Relaxed structures: Pb2CdZnSe4

In Pb2CdZnSe4, every Cd atom was replaced by Be, Mg or Hg. Each began in the structure of Pb2CdZnSe4, and the atoms and the lattice relaxed within its symmetry.

Pb2CdZnSe4 (Pmmm), unstable to distortion according to a learned potential, relaxed in PBEsol (VASP):
{"group": "Pmmm", "cell": {"a": 4.095, "b": 5.81, "c": 8.271}, "sites": [["Cd", "1c", 0, 0, 0.5], ["Pb", "2t", 0.5, 0.5, 0.2469], ["Se", "1e", 0, 0.5, 0], ["Se", "1g", 0, 0.5, 0.5], ["Se", "2s", 0.5, 0, 0.2305], ["Zn", "1a", 0, 0, 0]]}

Pb2CdZnSe4 (Pmmm), unstable to distortion according to a learned potential, relaxed in vdW-DF2 (VASP):
{"group": "Pmmm", "cell": {"a": 4.337, "b": 6.147, "c": 8.712}, "sites": [["Cd", "1c", 0, 0, 0.5], ["Pb", "2t", 0.5, 0.5, 0.2469], ["Se", "1e", 0, 0.5, 0], ["Se", "1g", 0, 0.5, 0.5], ["Se", "2s", 0.5, 0, 0.2359], ["Zn", "1a", 0, 0, 0]]}

Pb2BeZnSe4 (Pmmm), unstable to distortion according to a learned potential, relaxed in PBEsol (VASP):
{"group": "Pmmm", "cell": {"a": 3.913, "b": 5.606, "c": 8.545}, "sites": [["Be", "1c", 0, 0, 0.5], ["Pb", "2t", 0.5, 0.5, 0.2541], ["Se", "1e", 0, 0.5, 0], ["Se", "1g", 0, 0.5, 0.5], ["Se", "2s", 0.5, 0, 0.309], ["Zn", "1a", 0, 0, 0]]}

Pb2BeZnSe4 (Pmmm), unstable to distortion according to a learned potential, relaxed in vdW-DF2 (VASP):
{"group": "Pmmm", "cell": {"a": 4.08, "b": 5.948, "c": 9.178}, "sites": [["Be", "1c", 0, 0, 0.5], ["Pb", "2t", 0.5, 0.5, 0.258], ["Se", "1e", 0, 0.5, 0], ["Se", "1g", 0, 0.5, 0.5], ["Se", "2s", 0.5, 0, 0.3243], ["Zn", "1a", 0, 0, 0]]}

Pb2MgZnSe4 (Pmmm), unstable to distortion according to a learned potential, relaxed in PBEsol (VASP):
{"group": "Pmmm", "cell": {"a": 4.106, "b": 5.789, "c": 8.221}, "sites": [["Mg", "1c", 0, 0, 0.5], ["Pb", "2t", 0.5, 0.5, 0.2478], ["Se", "1e", 0, 0.5, 0], ["Se", "1g", 0, 0.5, 0.5], ["Se", "2s", 0.5, 0, 0.2441], ["Zn", "1a", 0, 0, 0]]}

Pb2MgZnSe4 (Pmmm), unstable to distortion according to a learned potential, relaxed in vdW-DF2 (VASP):
{"group": "Pmmm", "cell": {"a": 4.324, "b": 6.048, "c": 8.72}, "sites": [["Mg", "1c", 0, 0, 0.5], ["Pb", "2t", 0.5, 0.5, 0.2505], ["Se", "1e", 0, 0.5, 0], ["Se", "1g", 0, 0.5, 0.5], ["Se", "2s", 0.5, 0, 0.2696], ["Zn", "1a", 0, 0, 0]]}

Pb2HgZnSe4 (Pmmm), unstable to distortion according to a learned potential, relaxed in PBEsol (VASP):
{"group": "Pmmm", "cell": {"a": 4.066, "b": 5.747, "c": 8.469}, "sites": [["Hg", "1c", 0, 0, 0.5], ["Pb", "2t", 0.5, 0.5, 0.2458], ["Se", "1e", 0, 0.5, 0], ["Se", "1g", 0, 0.5, 0.5], ["Se", "2s", 0.5, 0, 0.2092], ["Zn", "1a", 0, 0, 0]]}

Pb2HgZnSe4 (Pmmm), unstable to distortion according to a learned potential, relaxed in vdW-DF2 (VASP):
{"group": "Pmmm", "cell": {"a": 4.298, "b": 6.121, "c": 8.972}, "sites": [["Hg", "1c", 0, 0, 0.5], ["Pb", "2t", 0.5, 0.5, 0.2435], ["Se", "1e", 0, 0.5, 0], ["Se", "1g", 0, 0.5, 0.5], ["Se", "2s", 0.5, 0, 0.2051], ["Zn", "1a", 0, 0, 0]]}

Pb2MgZnSe4 (Pmmm), held on the lattice of Pb2CdZnSe4, relaxed in r2SCAN (VASP):
{"group": "Pmmm", "cell": {"a": 4.139, "b": 5.878, "c": 8.357}, "sites": [["Mg", "1c", 0, 0, 0.5], ["Pb", "2t", 0.5, 0.5, 0.2478], ["Se", "1e", 0, 0.5, 0], ["Se", "1g", 0, 0.5, 0.5], ["Se", "2s", 0.5, 0, 0.2459], ["Zn", "1a", 0, 0, 0]]}

Pb2MgZnSe4 (Pmmm), held on the lattice of Pb2CdZnSe4, relaxed in PBEsol (VASP):
{"group": "Pmmm", "cell": {"a": 4.095, "b": 5.81, "c": 8.271}, "sites": [["Mg", "1c", 0, 0, 0.5], ["Pb", "2t", 0.5, 0.5, 0.2478], ["Se", "1e", 0, 0.5, 0], ["Se", "1g", 0, 0.5, 0.5], ["Se", "2s", 0.5, 0, 0.2438], ["Zn", "1a", 0, 0, 0]]}

Pb2MgZnSe4 (Pmmm), held on the lattice of Pb2CdZnSe4, relaxed in vdW-DF2 (VASP):
{"group": "Pmmm", "cell": {"a": 4.337, "b": 6.147, "c": 8.712}, "sites": [["Mg", "1c", 0, 0, 0.5], ["Pb", "2t", 0.5, 0.5, 0.2507], ["Se", "1e", 0, 0.5, 0], ["Se", "1g", 0, 0.5, 0.5], ["Se", "2s", 0.5, 0, 0.2684], ["Zn", "1a", 0, 0, 0]]}
